Relaxed structures: Ga7PSb6

In Ga7PSb6, every Sb atom was replaced by As or Bi. Each began in the structure of Ga7PSb6, and the atoms and the lattice relaxed within its symmetry.

Ga7PSb6 (I-4m2), relaxed in BEEF-vdW (VASP):
{"group": "I-4m2", "cell": {"a": 4.353, "c": 43.0}, "sites": [["Ga", "2a", 0, 0, 0], ["Ga", "4e", 0, 0, 0.1473], ["Ga", "4e", 0, 0, 0.2795], ["Ga", "4e", 0, 0, 0.4263], ["P", "2d", 0, 0.5, 0.75], ["Sb", "4f", 0, 0.5, 0.0368], ["Sb", "4f", 0, 0.5, 0.1838], ["Sb", "4f", 0, 0.5, 0.6104]]}

Ga7PSb6 (I-4m2), relaxed in HSE06 (our DFT code):
{"group": "I-4m2", "cell": {"a": 4.275, "c": 42.262}, "sites": [["Ga", "2a", 0, 0, 0], ["Ga", "4e", 0, 0, 0.147], ["Ga", "4e", 0, 0, 0.2798], ["Ga", "4e", 0, 0, 0.4265], ["P", "2d", 0, 0.5, 0.75], ["Sb", "4f", 0, 0.5, 0.0368], ["Sb", "4f", 0, 0.5, 0.1836], ["Sb", "4f", 0, 0.5, 0.6102]]}

Ga7PSb6 (I-4m2), relaxed in HISS (our DFT code):
{"group": "I-4m2", "cell": {"a": 4.244, "c": 41.98}, "sites": [["Ga", "2a", 0, 0, 0], ["Ga", "4e", 0, 0, 0.1469], ["Ga", "4e", 0, 0, 0.2798], ["Ga", "4e", 0, 0, 0.4265], ["P", "2d", 0, 0.5, 0.75], ["Sb", "4f", 0, 0.5, 0.0367], ["Sb", "4f", 0, 0.5, 0.1835], ["Sb", "4f", 0, 0.5, 0.6102]]}

Ga7PAs6 (I-4m2), relaxed in r2SCAN+SOC (our DFT code):
{"group": "I-4m2", "cell": {"a": 3.988, "c": 39.387}, "sites": [["As", "4f", 0, 0.5, 0.0361], ["As", "4f", 0, 0.5, 0.1803], ["As", "4f", 0, 0.5, 0.6082], ["Ga", "2a", 0, 0, 0], ["Ga", "4e", 0, 0, 0.1443], ["Ga", "4e", 0, 0, 0.2836], ["Ga", "4e", 0, 0, 0.4278], ["P", "2d", 0, 0.5, 0.75]]}

Ga7PAs6 (I-4m2), relaxed in HSE06 (our DFT code):
{"group": "I-4m2", "cell": {"a": 3.999, "c": 39.503}, "sites": [["As", "4f", 0, 0.5, 0.0361], ["As", "4f", 0, 0.5, 0.1803], ["As", "4f", 0, 0.5, 0.6082], ["Ga", "2a", 0, 0, 0], ["Ga", "4e", 0, 0, 0.1443], ["Ga", "4e", 0, 0, 0.2836], ["Ga", "4e", 0, 0, 0.4278], ["P", "2d", 0, 0.5, 0.75]]}

Ga7PAs6 (I-4m2), relaxed in HISS (our DFT code):
{"group": "I-4m2", "cell": {"a": 3.969, "c": 39.225}, "sites": [["As", "4f", 0, 0.5, 0.0361], ["As", "4f", 0, 0.5, 0.1803], ["As", "4f", 0, 0.5, 0.6082], ["Ga", "2a", 0, 0, 0], ["Ga", "4e", 0, 0, 0.1443], ["Ga", "4e", 0, 0, 0.2836], ["Ga", "4e", 0, 0, 0.4279], ["P", "2d", 0, 0.5, 0.75]]}

Ga7PBi6 (I-4m2), relaxed in PBEsol (our DFT code):
{"group": "I-4m2", "cell": {"a": 4.384, "c": 43.464}, "sites": [["Bi", "4f", 0, 0.5, 0.0372], ["Bi", "4f", 0, 0.5, 0.1855], ["Bi", "4f", 0, 0.5, 0.6115], ["Ga", "2a", 0, 0, 0], ["Ga", "4e", 0, 0, 0.1488], ["Ga", "4e", 0, 0, 0.2774], ["Ga", "4e", 0, 0, 0.4255], ["P", "2d", 0, 0.5, 0.75]]}

Ga7PBi6 (I-4m2), relaxed in BEEF-vdW (VASP):
{"group": "I-4m2", "cell": {"a": 4.501, "c": 44.796}, "sites": [["Bi", "4f", 0, 0.5, 0.0373], ["Bi", "4f", 0, 0.5, 0.1857], ["Bi", "4f", 0, 0.5, 0.6117], ["Ga", "2a", 0, 0, 0], ["Ga", "4e", 0, 0, 0.1491], ["Ga", "4e", 0, 0, 0.2774], ["Ga", "4e", 0, 0, 0.4253], ["P", "2d", 0, 0.5, 0.75]]}

Ga7PBi6 (I-4m2), relaxed in r2SCAN+SOC (our DFT code):
{"group": "I-4m2", "cell": {"a": 4.408, "c": 43.779}, "sites": [["Bi", "4f", 0, 0.5, 0.0372], ["Bi", "4f", 0, 0.5, 0.1855], ["Bi", "4f", 0, 0.5, 0.6115], ["Ga", "2a", 0, 0, 0], ["Ga", "4e", 0, 0, 0.1489], ["Ga", "4e", 0, 0, 0.2774], ["Ga", "4e", 0, 0, 0.4255], ["P", "2d", 0, 0.5, 0.75]]}

Ga7PBi6 (I-4m2), relaxed in HSE06 (our DFT code):
{"group": "I-4m2", "cell": {"a": 4.401, "c": 43.57}, "sites": [["Bi", "4f", 0, 0.5, 0.0371], ["Bi", "4f", 0, 0.5, 0.185], ["Bi", "4f", 0, 0.5, 0.6112], ["Ga", "2a", 0, 0, 0], ["Ga", "4e", 0, 0, 0.1483], ["Ga", "4e", 0, 0, 0.2782], ["Ga", "4e", 0, 0, 0.4259], ["P", "2d", 0, 0.5, 0.75]]}

Ga7PBi6 (I-4m2), relaxed in HISS (our DFT code):
{"group": "I-4m2", "cell": {"a": 4.365, "c": 43.242}, "sites": [["Bi", "4f", 0, 0.5, 0.037], ["Bi", "4f", 0, 0.5, 0.1849], ["Bi", "4f", 0, 0.5, 0.6111], ["Ga", "2a", 0, 0, 0], ["Ga", "4e", 0, 0, 0.1482], ["Ga", "4e", 0, 0, 0.2783], ["Ga", "4e", 0, 0, 0.4259], ["P", "2d", 0, 0.5, 0.75]]}

Ga7PAs6 (I-4m2), held on the lattice of Ga7PSb6, relaxed in r2SCAN (our DFT code):
{"group": "I-4m2", "cell": {"a": 4.274, "c": 42.147}, "sites": [["As", "4f", 0, 0.5, 0.0361], ["As", "4f", 0, 0.5, 0.1803], ["As", "4f", 0, 0.5, 0.6082], ["Ga", "2a", 0, 0, 0], ["Ga", "4e", 0, 0, 0.1443], ["Ga", "4e", 0, 0, 0.2837], ["Ga", "4e", 0, 0, 0.4278], ["P", "2d", 0, 0.5, 0.75]]}

Ga7PAs6 (I-4m2), held on the lattice of Ga7PSb6, relaxed in PBEsol (our DFT code):
{"group": "I-4m2", "cell": {"a": 4.262, "c": 41.951}, "sites": [["As", "4f", 0, 0.5, 0.0361], ["As", "4f", 0, 0.5, 0.1804], ["As", "4f", 0, 0.5, 0.6083], ["Ga", "2a", 0, 0, 0], ["Ga", "4e", 0, 0, 0.1444], ["Ga", "4e", 0, 0, 0.2836], ["Ga", "4e", 0, 0, 0.4278], ["P", "2d", 0, 0.5, 0.75]]}

Ga7PAs6 (I-4m2), held on the lattice of Ga7PSb6, relaxed in r2SCAN+SOC (our DFT code):
{"group": "I-4m2", "cell": {"a": 4.274, "c": 42.154}, "sites": [["As", "4f", 0, 0.5, 0.0361], ["As", "4f", 0, 0.5, 0.1803], ["As", "4f", 0, 0.5, 0.6083], ["Ga", "2a", 0, 0, 0], ["Ga", "4e", 0, 0, 0.1443], ["Ga", "4e", 0, 0, 0.2837], ["Ga", "4e", 0, 0, 0.4278], ["P", "2d", 0, 0.5, 0.75]]}

Ga7PAs6 (I-4m2), held on the lattice of Ga7PSb6, relaxed in HSE06 (our DFT code):
{"group": "I-4m2", "cell": {"a": 4.278, "c": 42.214}, "sites": [["As", "4f", 0, 0.5, 0.0361], ["As", "4f", 0, 0.5, 0.1804], ["As", "4f", 0, 0.5, 0.6083], ["Ga", "2a", 0, 0, 0], ["Ga", "4e", 0, 0, 0.1443], ["Ga", "4e", 0, 0, 0.2837], ["Ga", "4e", 0, 0, 0.4278], ["P", "2d", 0, 0.5, 0.75]]}

Ga7PAs6 (I-4m2), held on the lattice of Ga7PSb6, relaxed in HISS (our DFT code):
{"group": "I-4m2", "cell": {"a": 4.247, "c": 41.936}, "sites": [["As", "4f", 0, 0.5, 0.0361], ["As", "4f", 0, 0.5, 0.1803], ["As", "4f", 0, 0.5, 0.6082], ["Ga", "2a", 0, 0, 0], ["Ga", "4e", 0, 0, 0.1443], ["Ga", "4e", 0, 0, 0.2837], ["Ga", "4e", 0, 0, 0.4278], ["P", "2d", 0, 0.5, 0.75]]}
